Relaxed structures: Rb2CaMgSb2

In Rb2CaMgSb2, every Ca atom was replaced by Sr or Ba. Each began in the structure of Rb2CaMgSb2, and the atoms and the lattice relaxed within its symmetry.

Rb2SrMgSb2 (P-4m2), relaxed in PBEsol (VASP):
{"group": "P-4m2", "cell": {"a": 5.194, "c": 8.559}, "sites": [["Mg", "1b", 0.5, 0.5, 0], ["Rb", "2g", 0, 0.5, 0.3588], ["Sb", "2g", 0, 0.5, 0.7945], ["Sr", "1a", 0, 0, 0]]}

Rb2SrMgSb2 (P-4m2), relaxed in revTPSS (VASP):
{"group": "P-4m2", "cell": {"a": 5.251, "c": 8.684}, "sites": [["Mg", "1b", 0.5, 0.5, 0], ["Rb", "2g", 0, 0.5, 0.357], ["Sb", "2g", 0, 0.5, 0.7972], ["Sr", "1a", 0, 0, 0]]}

Rb2BaMgSb2 (P-4m2), relaxed in PBEsol (VASP):
{"group": "P-4m2", "cell": {"a": 5.331, "c": 8.611}, "sites": [["Ba", "1a", 0, 0, 0], ["Mg", "1b", 0.5, 0.5, 0], ["Rb", "2g", 0, 0.5, 0.3591], ["Sb", "2g", 0, 0.5, 0.7875]]}

Rb2BaMgSb2 (P-4m2), relaxed in revTPSS (VASP):
{"group": "P-4m2", "cell": {"a": 5.393, "c": 8.736}, "sites": [["Ba", "1a", 0, 0, 0], ["Mg", "1b", 0.5, 0.5, 0], ["Rb", "2g", 0, 0.5, 0.3574], ["Sb", "2g", 0, 0.5, 0.7899]]}

Rb2SrMgSb2 (P-4m2), held on the lattice of Rb2CaMgSb2, relaxed in r2SCAN (VASP):
{"group": "P-4m2", "cell": {"a": 5.125, "c": 8.577}, "sites": [["Mg", "1b", 0.5, 0.5, 0], ["Rb", "2g", 0, 0.5, 0.3615], ["Sb", "2g", 0, 0.5, 0.7917], ["Sr", "1a", 0, 0, 0]]}

Rb2SrMgSb2 (P-4m2), held on the lattice of Rb2CaMgSb2, relaxed in PBEsol (VASP):
{"group": "P-4m2", "cell": {"a": 5.067, "c": 8.483}, "sites": [["Mg", "1b", 0.5, 0.5, 0], ["Rb", "2g", 0, 0.5, 0.3607], ["Sb", "2g", 0, 0.5, 0.7893], ["Sr", "1a", 0, 0, 0]]}

Rb2SrMgSb2 (P-4m2), held on the lattice of Rb2CaMgSb2, relaxed in revTPSS (VASP):
{"group": "P-4m2", "cell": {"a": 5.121, "c": 8.608}, "sites": [["Mg", "1b", 0.5, 0.5, 0], ["Rb", "2g", 0, 0.5, 0.3594], ["Sb", "2g", 0, 0.5, 0.7919], ["Sr", "1a", 0, 0, 0]]}
